Relaxed structures: NiSi2

Films of NiSi2 with (110) faces were cut to different thicknesses. Each has the bulk's composition, and bare surfaces. The in-plane lattice was held at the bulk's, and all atoms relaxed.

The (110) surface of NiSi2 (Fm-3m), 11.4 Å film, relaxed in PBEsol:
18
Lattice="3.8099 0 0 0 5.388 0 0 0 22.525" pbc="T T F"
Si 0 1.267 6.488
Ni 1.905 2.694 6.534
Si 0 4.121 6.488
Si 1.905 1.348 8.342
Si 1.905 4.04 8.342
Ni 0 0 8.521
Si 0 1.354 10.342
Ni 1.905 2.694 10.263
Si 0 4.034 10.342
Si 1.905 1.34 12.183
Si 1.905 4.048 12.183
Ni 0 0 12.262
Ni 1.905 2.694 14.004
Si 0 1.346 14.183
Si 0 4.042 14.183
Ni 0 0 15.991
Si 1.905 1.427 16.037
Si 1.905 3.961 16.037

The (110) surface of NiSi2 (Fm-3m), 15.2 Å film, relaxed in PBEsol:
24
Lattice="3.8099 0 0 0 5.388 0 0 0 26.335" pbc="T T F"
Si 0 1.271 6.493
Ni 1.905 2.694 6.548
Si 0 4.117 6.493
Si 1.905 1.343 8.349
Si 1.905 4.045 8.349
Ni 0 0 8.524
Si 0 1.355 10.336
Ni 1.905 2.694 10.281
Si 0 4.033 10.336
Si 1.905 1.346 12.19
Si 1.905 4.042 12.19
Ni 0 0 12.262
Si 0 1.348 14.145
Ni 1.905 2.694 14.073
Si 0 4.04 14.145
Si 1.905 1.339 15.999
Si 1.905 4.049 15.999
Ni 0 0 16.054
Ni 1.905 2.694 17.811
Si 0 1.351 17.986
Si 0 4.037 17.986
Ni 0 0 19.787
Si 1.905 1.423 19.842
Si 1.905 3.965 19.842
